Relaxed structures from a DFT study of S on Se's site in GeSe2 (I-42d)

They can include metastable forms and reference structures, such as a clean host or a free molecule. Learned potentials proposed many of the starting structures, and made any amorphous part.

A periodic cell (Ge16SSe31), relaxed in r2SCAN+rVV10:
48
Lattice="-11.5864 0 0 0 -11.5864 0 -5.7932 -5.7932 9.6418" pbc="T T T"
Ge -11.598 -11.531 0.026
Ge -5.792 -5.795 0.004
S -10.286 -10.14 1.198
Se -4.355 -10.142 1.209
Se -1.429 -7.265 1.181
Se -7.232 -7.245 1.206
Se -10.146 -4.347 1.203
Se -4.347 -4.35 1.207
Se -7.23 -1.454 1.199
Se -1.432 -1.427 1.214
Ge -11.59 -8.74 2.37
Ge -5.796 -8.696 2.414
Ge -11.583 -2.892 2.406
Ge -5.787 -2.896 2.405
Se -10.134 -13.042 3.609
Se -4.341 -13.041 3.61
Se -13.04 -10.145 3.614
Se -7.229 -10.143 3.624
Se -10.129 -7.296 3.551
Se -4.341 -7.251 3.61
Se -13.028 -4.332 3.612
Se -7.234 -4.332 3.617
Ge -14.479 -8.687 4.818
Ge -8.691 -8.705 4.807
Ge -8.687 -2.893 4.817
Ge -2.896 -2.895 4.815
Se -13.037 -13.043 6.026
Se -7.251 -13.034 6.029
Se -10.133 -10.14 6.026
Se -4.327 -10.138 6.027
Se -13.048 -7.245 6.042
Se -7.256 -7.248 6.013
Se -10.123 -4.355 6.013
Se -4.332 -4.35 6.017
Ge -14.474 -11.59 7.229
Ge -8.692 -11.585 7.233
Ge -14.478 -5.778 7.243
Ge -8.683 -5.794 7.229
Se -13.023 -15.925 8.434
Se -7.254 -15.914 8.43
Se -15.927 -13.024 8.434
Se -10.133 -13.027 8.442
Se -13.027 -10.15 8.434
Se -7.237 -10.145 8.431
Se -10.131 -7.226 8.44
Se -15.924 -7.184 8.494
Ge -11.589 -17.375 9.64
Ge -5.791 -11.587 9.635

A periodic cell (Ge16SSe31, charge +2), relaxed in r2SCAN+rVV10:
48
Lattice="-11.5864 0 0 0 -11.5864 0 -5.7932 -5.7932 9.6418" pbc="T T T"
Se -7.304 -7.149 1.011
Se -1.244 -7.458 1.136
Se -10.11 -4.389 1.224
Se -4.344 -4.345 1.174
Se -7.224 -1.465 1.217
Se -4.443 -10.182 1.276
Se -1.457 -1.479 1.326
S -9.631 -9.72 1.672
Ge -5.944 -8.641 2.211
Ge -5.778 -2.927 2.406
Ge -11.569 -3.018 2.467
Ge -11.367 -8.512 2.647
Se -7.994 -10.011 3.163
Se -10.177 -13.077 3.626
Se -4.311 -13.094 3.612
Se -12.909 -10.07 3.594
Se -4.54 -7.329 3.599
Se -13.052 -4.445 3.62
Se -7.248 -4.343 3.611
Se -10.254 -6.929 3.971
Ge -2.938 -8.721 4.727
Ge -8.618 -14.423 4.811
Ge -2.896 -2.968 4.818
Ge -8.892 -8.522 5
Se -7.196 -12.896 5.93
Se -13.034 -13.079 5.974
Se -4.348 -10.166 5.95
Se -13.124 -7.257 5.961
Se -4.392 -4.384 6.015
Se -10.18 -10.115 6.146
Se -7.207 -7.266 6.067
Se -10.029 -4.216 6.157
Ge -14.47 -11.611 7.155
Ge -8.657 -11.577 7.248
Ge -14.501 -5.793 7.185
Ge -8.659 -5.784 7.257
Se -13.045 -10.113 8.328
Se -13.041 -15.968 8.395
Se -15.91 -13.035 8.373
Se -10.105 -13.029 8.43
Se -7.082 -16.026 8.481
Se -7.226 -10.166 8.496
Se -10.079 -7.229 8.466
Se -15.709 -7.351 8.593
Ge -5.947 -6.256 9.39
Ge -11.564 -11.52 9.543
Ge -17.325 -11.618 9.623
Ge -11.609 -5.826 9.613

A periodic cell (Ge16SSe31, charge -2), relaxed in r2SCAN+rVV10:
48
Lattice="-11.5864 0 0 0 -11.5864 0 -5.7932 -5.7932 9.6418" pbc="T T T"
Ge -5.883 -5.894 0.008
Ge -11.48 -5.7 0.021
Ge -0.108 -0.067 0.064
Se -1.357 -7.282 1.04
Se -7.151 -1.46 1.05
S -10.351 -10.171 1.109
Se -4.41 -4.372 1.088
Se -4.345 -10.114 1.309
Se -7.26 -7.282 1.283
Se -1.468 -1.48 1.321
Se -10.167 -4.318 1.352
Ge -11.598 -8.748 2.317
Ge -5.786 -2.9 2.335
Ge -5.819 -8.706 2.708
Ge -11.616 -2.891 2.795
Se -9.795 -12.721 3.469
Se -7.573 -10.436 3.458
Se -4.066 -6.99 3.481
Se -13.399 -4.654 3.492
Se -4.36 -13.13 3.629
Se -13.033 -10.07 3.641
Se -10.152 -7.369 3.569
Se -7.227 -4.245 3.625
Ge -8.622 -14.272 4.777
Ge -8.758 -8.889 4.762
Ge -14.441 -8.519 4.793
Ge -2.98 -3.104 4.789
Se -13.056 -13.144 5.838
Se -7.265 -7.328 5.815
Se -10.091 -4.284 5.829
Se -4.323 -10.096 5.863
Se -7.189 -13.046 6.219
Se -10.173 -10.111 6.215
Se -13.022 -7.261 6.222
Se -4.411 -4.329 6.226
Ge -14.478 -11.621 7.04
Ge -8.675 -5.804 7.028
Ge -8.68 -11.58 7.332
Ge -14.504 -5.788 7.35
Se -15.932 -12.967 8.322
Se -13.044 -10.247 8.331
Se -10.154 -7.156 8.279
Se -7.258 -16.023 8.353
Se -13.075 -15.897 8.532
Se -10.129 -13.068 8.484
Se -7.255 -10.107 8.529
Se -15.93 -7.247 8.564
Ge -11.487 -17.283 9.637

A periodic cell (Ge16SSe31, charge -1, atomic moments summing to 0.6 μB), relaxed in r2SCAN+rVV10:
48
Lattice="-11.5864 0 0 0 -11.5864 0 -5.7932 -5.7932 9.6418" pbc="T T T"
Ge -0.065 -11.585 0.044
Se -1.408 -7.279 1.128
Se -7.191 -1.461 1.132
S -10.318 -10.153 1.158
Se -4.342 -10.146 1.226
Se -7.249 -7.256 1.225
Se -4.38 -4.354 1.15
Se -10.152 -4.355 1.25
Se -1.459 -1.452 1.253
Ge -11.596 -8.744 2.352
Ge -5.786 -2.898 2.383
Ge -5.807 -8.716 2.493
Ge -11.594 -2.901 2.553
Se -9.973 -12.894 3.545
Se -7.398 -10.257 3.522
Se -13.224 -4.475 3.543
Se -4.364 -13.075 3.637
Se -13.031 -10.119 3.632
Se -10.153 -7.325 3.574
Se -4.241 -7.165 3.557
Se -7.227 -4.3 3.623
Ge -8.665 -14.393 4.795
Ge -8.713 -8.773 4.787
Ge -14.472 -8.63 4.81
Ge -2.933 -2.983 4.806
Se -13.05 -13.08 5.948
Se -7.249 -7.273 5.927
Se -10.119 -4.335 5.917
Se -4.337 -10.134 5.958
Se -7.23 -13.052 6.123
Se -10.146 -10.125 6.105
Se -13.054 -7.258 6.123
Se -4.376 -4.338 6.113
Ge -14.483 -11.61 7.149
Ge -8.688 -5.807 7.128
Ge -8.688 -11.584 7.274
Ge -14.5 -5.781 7.29
Se -10.146 -7.22 8.342
Se -7.274 -15.97 8.395
Se -15.929 -13.028 8.37
Se -13.053 -10.189 8.393
Se -13.05 -15.92 8.481
Se -10.137 -13.045 8.455
Se -7.244 -10.143 8.482
Se -15.934 -7.21 8.527
Ge -11.539 -17.355 9.619
Ge -17.328 -11.571 9.64
Ge -11.627 -11.625 9.639

A periodic cell (Ge16SSe31, charge -2), relaxed in r2SCAN+rVV10:
48
Lattice="-11.5864 0 0 0 -11.5864 0 -5.7932 -5.7932 9.6418" pbc="T T T"
Ge -5.775 -11.561 0.088
Ge -11.572 -5.831 0.134
S -10.335 -10.137 1.104
Se -7.117 -7.238 1.14
Se -4.407 -4.326 1.055
Se -1.352 -1.429 1.106
Se -4.285 -10.146 1.28
Se -1.464 -7.259 1.316
Se -10.099 -4.36 1.284
Se -7.259 -1.42 1.25
Ge -11.665 -8.844 2.429
Ge -5.872 -2.983 2.391
Ge -11.486 -2.795 2.42
Ge -5.664 -8.601 2.45
Se -4.326 -13.122 3.469
Se -7.2 -10.077 3.511
Se -10.104 -7.373 3.465
Se -13.003 -4.269 3.506
Se -10.101 -13.003 3.699
Se -4.264 -7.25 3.73
Se -7.262 -4.325 3.7
Se -13.025 -10.158 3.782
Ge -8.655 -8.705 4.776
Ge -2.893 -2.903 4.76
Ge -8.671 -14.446 5.112
Ge -14.472 -8.701 5.216
Se -6.929 -12.715 5.914
Se -4.67 -10.518 5.922
Se -12.759 -6.892 5.92
Se -10.358 -4.632 5.857
Se -4.269 -4.332 6.031
Se -13.124 -13.062 6.056
Se -10.022 -10.139 6.059
Se -7.293 -7.257 6.051
Ge -14.689 -11.682 7.22
Ge -8.479 -11.534 7.22
Ge -8.831 -5.831 7.188
Ge -14.288 -5.686 7.21
Se -7.283 -15.934 8.278
Se -10.037 -13.035 8.255
Se -13.097 -10.209 8.271
Se -15.827 -7.157 8.324
Se -13.038 -15.851 8.634
Se -10.103 -7.253 8.599
Se -15.892 -13.119 8.679
Se -7.247 -10.125 8.668
Ge -11.553 -11.609 9.46
Ge -5.773 -5.74 9.511

A periodic cell (Ge16SSe31), relaxed in HSE06:
48
Lattice="-11.5864 0 0 0 -11.5864 0 -5.7932 -5.7932 9.6418" pbc="T T T"
Ge -11.593 -11.536 0.033
Ge -5.793 -5.797 0.001
S -10.301 -10.14 1.206
Se -4.371 -10.144 1.21
Se -1.419 -7.267 1.183
Se -7.215 -7.247 1.205
Se -4.369 -4.351 1.208
Se -10.17 -4.349 1.203
Se -7.21 -1.454 1.198
Se -1.421 -1.431 1.213
Ge -11.588 -8.734 2.374
Ge -5.795 -8.695 2.414
Ge -11.582 -2.887 2.409
Ge -5.787 -2.894 2.41
Se -4.338 -13.051 3.609
Se -10.128 -13.046 3.603
Se -13.037 -10.122 3.618
Se -7.233 -10.127 3.62
Se -10.127 -7.304 3.554
Se -4.338 -7.265 3.607
Se -13.026 -4.317 3.61
Se -7.232 -4.318 3.619
Ge -14.479 -8.683 4.821
Ge -8.692 -8.703 4.806
Ge -8.691 -2.893 4.811
Ge -2.897 -2.897 4.812
Se -13.061 -13.045 6.027
Se -7.272 -13.036 6.026
Se -10.113 -10.143 6.024
Se -4.309 -10.139 6.027
Se -13.058 -7.245 6.042
Se -7.271 -7.25 6.016
Se -10.11 -4.357 6.005
Se -4.317 -4.349 6.018
Ge -14.476 -11.589 7.234
Ge -8.691 -11.585 7.236
Ge -14.479 -5.78 7.24
Ge -8.689 -5.796 7.225
Se -13.027 -15.939 8.434
Se -7.247 -15.943 8.426
Se -15.922 -13.015 8.439
Se -10.132 -13.013 8.443
Se -13.025 -10.161 8.432
Se -7.235 -10.158 8.432
Se -10.131 -7.212 8.443
Se -15.925 -7.169 8.488
Ge -11.589 -17.373 9.638
Ge -5.793 -11.592 9.634

A periodic cell (Ge16SSe31, charge -1, net moment 1 μB), relaxed in HSE06:
48
Lattice="-11.5864 0 0 0 -11.5864 0 -5.7932 -5.7932 9.6418" pbc="T T T"
Ge -11.533 -5.778 0.007
Ge -0.07 -11.591 0.055
Se -1.4 -7.282 1.129
Se -7.194 -1.462 1.132
S -10.34 -10.151 1.17
Se -4.37 -10.151 1.221
Se -7.224 -7.256 1.218
Se -10.171 -4.363 1.243
Se -4.386 -4.356 1.153
Se -1.446 -1.455 1.244
Ge -11.605 -8.744 2.354
Ge -5.802 -8.707 2.437
Ge -5.791 -2.899 2.376
Ge -11.592 -2.902 2.604
Se -9.882 -12.871 3.542
Se -13.308 -4.496 3.527
Se -4.376 -13.095 3.635
Se -7.293 -10.172 3.565
Se -13.04 -10.119 3.626
Se -10.147 -7.329 3.555
Se -4.315 -7.246 3.582
Se -7.222 -4.281 3.625
Ge -8.64 -14.369 4.796
Ge -8.706 -8.733 4.791
Ge -2.897 -8.674 4.818
Ge -2.959 -3.01 4.796
Se -13.078 -13.104 5.932
Se -10.094 -4.309 5.915
Se -4.316 -10.16 5.987
Se -7.283 -7.249 5.959
Se -7.21 -13.056 6.145
Se -10.112 -10.125 6.072
Se -13.089 -7.262 6.094
Se -4.393 -4.336 6.128
Ge -14.479 -11.646 7.161
Ge -8.694 -5.766 7.152
Ge -8.668 -11.58 7.254
Ge -14.519 -5.786 7.27
Se -7.25 -15.963 8.399
Se -13.042 -15.949 8.444
Se -15.93 -13.032 8.387
Se -10.141 -13.009 8.431
Se -13.052 -10.215 8.382
Se -10.142 -7.188 8.354
Se -7.246 -10.163 8.486
Se -15.924 -7.189 8.539
Ge -11.612 -11.607 9.628
Ge -11.565 -5.782 9.611

A periodic cell (Ge16SSe31, charge -2), relaxed in HSE06:
48
Lattice="-11.5864 0 0 0 -11.5864 0 -5.7932 -5.7932 9.6418" pbc="T T T"
Ge -5.881 -5.877 0.007
Ge -11.496 -5.719 0.03
Ge -0.108 -0.054 0.067
S -10.363 -10.167 1.119
Se -1.37 -7.283 1.064
Se -4.416 -4.368 1.091
Se -7.149 -1.464 1.069
Se -4.38 -10.115 1.306
Se -7.228 -7.288 1.28
Se -10.195 -4.324 1.345
Se -1.441 -1.484 1.319
Ge -11.602 -8.747 2.319
Ge -5.785 -2.904 2.341
Ge -5.821 -8.705 2.714
Ge -11.612 -2.892 2.804
Se -9.771 -12.732 3.467
Se -7.576 -10.408 3.459
Se -10.14 -7.376 3.55
Se -4.056 -7.016 3.472
Se -13.413 -4.64 3.484
Se -4.349 -13.134 3.613
Se -13.045 -10.063 3.629
Se -7.235 -4.239 3.618
Ge -8.615 -14.275 4.776
Ge -8.767 -8.882 4.764
Ge -14.433 -8.522 4.793
Ge -2.99 -3.105 4.781
Se -13.087 -13.144 5.837
Se -7.288 -7.329 5.823
Se -10.064 -4.28 5.844
Se -4.289 -10.095 5.874
Se -7.2 -13.059 6.227
Se -10.163 -10.116 6.209
Se -13.034 -7.27 6.229
Se -4.402 -4.327 6.224
Ge -8.671 -5.804 7.041
Ge -14.473 -11.623 7.052
Ge -8.68 -11.583 7.317
Ge -14.503 -5.785 7.335
Se -7.244 -16.025 8.342
Se -15.934 -12.95 8.326
Se -13.033 -10.248 8.319
Se -10.154 -7.142 8.286
Se -13.065 -15.918 8.514
Se -10.131 -13.038 8.487
Se -7.253 -10.136 8.52
Se -15.929 -7.213 8.563
Ge -11.502 -17.299 9.639

A periodic cell (Ge16SSe31, charge +2), relaxed in HSE06:
48
Lattice="-11.5864 0 0 0 -11.5864 0 -5.7932 -5.7932 9.6418" pbc="T T T"
Se -7.301 -7.154 1.004
Se -1.205 -7.453 1.153
Se -10.12 -4.378 1.21
Se -4.352 -4.344 1.174
Se -7.226 -1.483 1.207
Se -4.478 -10.189 1.283
Se -1.469 -1.508 1.307
S -9.613 -9.693 1.702
Ge -5.945 -8.624 2.208
Ge -5.777 -2.925 2.397
Ge -11.568 -3.02 2.461
Ge -11.337 -8.495 2.67
Se -7.985 -9.945 3.185
Se -10.17 -13.09 3.606
Se -4.311 -13.109 3.605
Se -12.878 -10.048 3.603
Se -4.545 -7.346 3.609
Se -13.043 -4.428 3.629
Se -7.239 -4.325 3.619
Se -10.255 -6.929 4.021
Ge -2.937 -8.733 4.715
Ge -8.62 -14.418 4.804
Ge -14.479 -2.962 4.819
Ge -8.895 -8.514 5.035
Se -7.209 -12.903 5.934
Se -4.329 -10.198 5.915
Se -13.042 -13.096 5.989
Se -13.152 -7.27 5.971
Se -4.384 -4.376 6.008
Se -10.173 -10.128 6.137
Se -7.235 -7.249 6.109
Se -10.041 -4.194 6.138
Ge -14.467 -11.614 7.147
Ge -8.655 -11.58 7.245
Ge -14.505 -5.78 7.176
Ge -8.69 -5.749 7.251
Se -13.039 -10.134 8.318
Se -13.033 -15.984 8.386
Se -15.906 -13.02 8.371
Se -10.114 -13.006 8.421
Se -7.064 -16.059 8.469
Se -7.223 -10.189 8.496
Se -10.078 -7.204 8.467
Se -15.67 -7.333 8.618
Ge -6.004 -6.346 9.316
Ge -11.567 -11.517 9.546
Ge -17.318 -11.619 9.624
Ge -11.624 -5.836 9.616

A periodic cell (Ge16SSe31, charge -2), relaxed in HSE06:
48
Lattice="-11.5864 0 0 0 -11.5864 0 -5.7932 -5.7932 9.6418" pbc="T T T"
Ge -5.782 -11.56 0.084
Ge -11.576 -5.823 0.121
S -10.345 -10.139 1.101
Se -7.112 -7.251 1.132
Se -4.416 -4.33 1.062
Se -1.337 -1.436 1.108
Se -4.313 -10.148 1.278
Se -1.442 -7.26 1.307
Se -10.123 -4.36 1.28
Se -7.236 -1.429 1.25
Ge -11.651 -8.837 2.421
Ge -5.858 -2.979 2.394
Ge -11.496 -2.805 2.424
Ge -5.674 -8.605 2.452
Se -4.322 -13.128 3.478
Se -7.201 -10.067 3.523
Se -10.109 -7.374 3.472
Se -13.004 -4.263 3.515
Se -10.093 -13.035 3.695
Se -4.256 -7.276 3.723
Se -7.259 -4.3 3.699
Se -13.025 -10.123 3.772
Ge -8.66 -8.701 4.774
Ge -2.891 -2.904 4.764
Ge -8.666 -14.449 5.113
Ge -14.47 -8.702 5.228
Se -6.956 -12.714 5.914
Se -4.657 -10.541 5.92
Se -12.763 -6.877 5.911
Se -10.333 -4.628 5.872
Se -13.131 -13.057 6.048
Se -10.021 -10.144 6.041
Se -7.303 -7.25 6.038
Se -4.257 -4.341 6.026
Ge -14.683 -11.687 7.217
Ge -8.491 -11.523 7.215
Ge -8.827 -5.841 7.193
Ge -14.286 -5.689 7.205
Se -7.283 -15.961 8.285
Se -10.042 -13 8.269
Se -13.1 -10.225 8.274
Se -15.829 -7.136 8.325
Se -13.046 -15.866 8.634
Se -10.099 -7.236 8.612
Se -15.886 -13.095 8.684
Se -7.246 -10.132 8.653
Ge -11.563 -11.603 9.472
Ge -5.771 -5.745 9.517

A periodic cell (Ge16SSe31, charge +2), relaxed in DD-RSH-CAM:
48
Lattice="-11.5864 0 0 0 -11.5864 0 -5.7932 -5.7932 9.6418" pbc="T T T"
Se -7.301 -7.152 1.007
Se -1.195 -7.455 1.152
Se -10.127 -4.381 1.209
Se -4.359 -4.344 1.172
Se -7.223 -1.484 1.211
Se -4.487 -10.191 1.282
Se -1.467 -1.516 1.304
S -9.61 -9.684 1.714
Ge -5.944 -8.62 2.209
Ge -5.776 -2.926 2.401
Ge -11.568 -3.019 2.461
Ge -11.339 -8.495 2.676
Se -7.98 -9.936 3.188
Se -10.171 -13.086 3.601
Se -4.307 -13.111 3.603
Se -12.88 -10.051 3.601
Se -4.543 -7.346 3.611
Se -13.041 -4.425 3.631
Se -7.241 -4.321 3.62
Se -10.253 -6.933 4.024
Ge -2.934 -8.733 4.713
Ge -8.624 -14.417 4.8
Ge -2.894 -2.965 4.818
Ge -8.892 -8.513 5.042
Se -7.213 -12.909 5.934
Se -4.321 -10.204 5.908
Se -13.044 -13.099 5.987
Se -13.152 -7.269 5.965
Se -4.377 -4.381 6.01
Se -10.165 -10.129 6.144
Se -7.237 -7.244 6.116
Se -10.041 -4.193 6.136
Ge -14.465 -11.617 7.145
Ge -8.651 -11.583 7.247
Ge -14.502 -5.786 7.177
Ge -8.692 -5.741 7.253
Se -13.038 -10.139 8.316
Se -13.037 -15.981 8.386
Se -15.902 -13.02 8.37
Se -10.117 -13.001 8.42
Se -7.059 -16.06 8.465
Se -7.225 -10.188 8.496
Se -10.081 -7.194 8.467
Se -15.671 -7.328 8.62
Ge -6.013 -6.355 9.304
Ge -11.57 -11.518 9.548
Ge -17.318 -11.621 9.617
Ge -11.632 -5.834 9.615

A periodic cell (Ge16SSe31), relaxed in DD-RSH-CAM:
48
Lattice="-11.5864 0 0 0 -11.5864 0 -5.7932 -5.7932 9.6418" pbc="T T T"
Ge -11.592 -11.535 0.032
Ge -5.79 -5.797 0.003
S -10.305 -10.14 1.206
Se -4.375 -10.143 1.211
Se -1.416 -7.267 1.182
Se -7.213 -7.246 1.203
Se -4.372 -4.351 1.21
Se -10.173 -4.348 1.205
Se -7.21 -1.453 1.195
Se -1.418 -1.429 1.21
Ge -11.59 -8.735 2.373
Ge -5.795 -8.693 2.413
Ge -11.584 -2.886 2.405
Ge -5.788 -2.892 2.407
Se -10.128 -13.056 3.604
Se -4.338 -13.059 3.61
Se -13.035 -10.121 3.618
Se -7.232 -10.123 3.616
Se -10.127 -7.312 3.555
Se -4.338 -7.272 3.61
Se -13.025 -4.312 3.611
Se -7.231 -4.312 3.617
Ge -14.476 -8.685 4.82
Ge -8.69 -8.704 4.806
Ge -8.688 -2.894 4.814
Ge -2.895 -2.897 4.814
Se -13.064 -13.044 6.029
Se -7.275 -13.036 6.029
Se -10.113 -10.142 6.021
Se -4.308 -10.137 6.025
Se -7.277 -7.25 6.018
Se -13.066 -7.243 6.044
Se -10.108 -4.357 6.005
Se -4.316 -4.348 6.016
Ge -14.477 -11.587 7.232
Ge -8.692 -11.583 7.232
Ge -14.481 -5.777 7.241
Ge -8.687 -5.793 7.225
Se -13.028 -15.945 8.438
Se -7.246 -15.944 8.427
Se -15.92 -13.008 8.44
Se -10.13 -13.007 8.441
Se -13.024 -10.169 8.434
Se -7.234 -10.167 8.433
Se -10.13 -7.207 8.44
Se -15.923 -7.165 8.489
Ge -11.587 -17.374 9.639
Ge -5.791 -11.592 9.637

A periodic cell (Ge16SSe31, charge -1, net moment 1 μB), relaxed in DD-RSH-CAM:
48
Lattice="-11.5864 0 0 0 -11.5864 0 -5.7932 -5.7932 9.6418" pbc="T T T"
Ge -11.532 -5.777 0.014
Ge -0.069 -11.59 0.06
Se -1.399 -7.279 1.14
Se -4.389 -4.354 1.149
Se -7.196 -1.466 1.131
S -10.338 -10.158 1.179
Se -4.365 -10.154 1.211
Se -7.226 -7.252 1.208
Se -1.434 -1.462 1.249
Se -10.187 -4.354 1.256
Ge -11.602 -8.746 2.354
Ge -5.802 -8.707 2.419
Ge -5.793 -2.9 2.374
Ge -11.596 -2.9 2.624
Se -9.874 -12.869 3.535
Se -13.317 -4.498 3.52
Se -4.377 -13.095 3.627
Se -7.292 -10.154 3.571
Se -13.042 -10.116 3.621
Se -10.142 -7.331 3.552
Se -4.314 -7.261 3.581
Se -7.218 -4.284 3.624
Ge -8.635 -14.367 4.79
Ge -8.704 -8.724 4.801
Ge -2.899 -8.681 4.823
Ge -2.966 -3.013 4.79
Se -13.087 -13.115 5.934
Se -10.086 -4.298 5.92
Se -4.324 -10.168 5.983
Se -7.272 -7.241 5.958
Se -7.212 -13.056 6.147
Se -10.101 -10.128 6.076
Se -13.098 -7.262 6.095
Se -4.392 -4.336 6.131
Ge -8.692 -5.764 7.147
Ge -14.48 -11.647 7.156
Ge -8.663 -11.581 7.261
Ge -14.524 -5.788 7.274
Se -7.251 -15.968 8.404
Se -13.043 -15.949 8.438
Se -15.927 -13.025 8.392
Se -10.142 -13.012 8.427
Se -13.053 -10.219 8.374
Se -10.142 -7.175 8.353
Se -7.239 -10.163 8.488
Se -15.929 -7.189 8.541
Ge -11.61 -11.606 9.621
Ge -11.571 -5.782 9.611

A periodic cell (Ge16SSe31, charge -2), relaxed in DD-RSH-CAM:
48
Lattice="-11.5864 0 0 0 -11.5864 0 -5.7932 -5.7932 9.6418" pbc="T T T"
Ge -5.876 -5.878 0.007
Ge -11.499 -5.719 0.027
Ge -0.104 -0.052 0.067
S -10.366 -10.169 1.123
Se -1.362 -7.284 1.064
Se -4.421 -4.368 1.095
Se -7.147 -1.463 1.067
Se -4.385 -10.117 1.307
Se -7.225 -7.285 1.276
Se -10.204 -4.326 1.347
Se -1.435 -1.483 1.315
Ge -11.601 -8.749 2.319
Ge -5.787 -2.902 2.34
Ge -5.822 -8.703 2.708
Ge -11.613 -2.89 2.803
Se -9.771 -12.737 3.469
Se -7.571 -10.402 3.459
Se -4.059 -7.024 3.475
Se -13.412 -4.635 3.485
Se -4.35 -13.141 3.614
Se -13.044 -10.06 3.63
Se -10.142 -7.38 3.552
Se -7.234 -4.236 3.617
Ge -8.614 -14.276 4.776
Ge -8.767 -8.882 4.762
Ge -14.432 -8.525 4.794
Ge -2.988 -3.104 4.782
Se -13.091 -13.142 5.84
Se -7.296 -7.328 5.824
Se -10.059 -4.279 5.843
Se -4.288 -10.094 5.874
Se -7.206 -13.058 6.227
Se -10.157 -10.116 6.207
Se -13.04 -7.268 6.228
Se -4.398 -4.328 6.221
Ge -8.672 -5.802 7.042
Ge -14.475 -11.622 7.052
Ge -8.681 -11.583 7.318
Ge -14.505 -5.785 7.334
Se -7.243 -16.03 8.343
Se -15.933 -12.946 8.328
Se -13.031 -10.257 8.32
Se -10.153 -7.137 8.288
Se -13.065 -15.923 8.513
Se -10.13 -13.036 8.485
Se -7.253 -10.138 8.518
Se -15.928 -7.209 8.563
Ge -11.503 -17.299 9.639

A periodic cell (Ge16SSe31, charge -2), relaxed in DD-RSH-CAM:
48
Lattice="-11.5864 0 0 0 -11.5864 0 -5.7932 -5.7932 9.6418" pbc="T T T"
Ge -5.783 -11.56 0.077
Ge -11.576 -5.823 0.118
S -10.351 -10.139 1.101
Se -7.108 -7.251 1.132
Se -4.421 -4.33 1.063
Se -1.331 -1.436 1.109
Se -4.324 -10.149 1.278
Se -1.431 -7.261 1.308
Se -10.131 -4.361 1.282
Se -7.224 -1.429 1.252
Ge -11.647 -8.836 2.423
Ge -5.853 -2.978 2.399
Ge -11.498 -2.806 2.426
Ge -5.677 -8.606 2.455
Se -4.323 -13.123 3.48
Se -7.2 -10.068 3.524
Se -10.111 -7.371 3.475
Se -13.003 -4.263 3.516
Se -10.092 -13.04 3.694
Se -4.255 -7.282 3.722
Se -7.259 -4.296 3.7
Se -13.025 -10.116 3.772
Ge -8.661 -8.702 4.769
Ge -2.892 -2.904 4.757
Ge -8.666 -14.449 5.111
Ge -14.47 -8.702 5.229
Se -6.964 -12.718 5.915
Se -4.651 -10.544 5.92
Se -12.767 -6.878 5.91
Se -10.326 -4.627 5.875
Se -13.141 -13.058 6.046
Se -10.014 -10.145 6.038
Se -7.311 -7.251 6.035
Se -4.247 -4.341 6.025
Ge -14.683 -11.686 7.22
Ge -8.49 -11.523 7.215
Ge -8.825 -5.84 7.196
Ge -14.284 -5.692 7.207
Se -7.282 -15.963 8.286
Se -10.043 -12.994 8.27
Se -13.098 -10.229 8.275
Se -15.831 -7.131 8.325
Se -13.048 -15.866 8.633
Se -10.099 -7.233 8.61
Se -15.887 -13.092 8.684
Se -7.246 -10.136 8.652
Ge -11.564 -11.602 9.473
Ge -5.772 -5.744 9.518
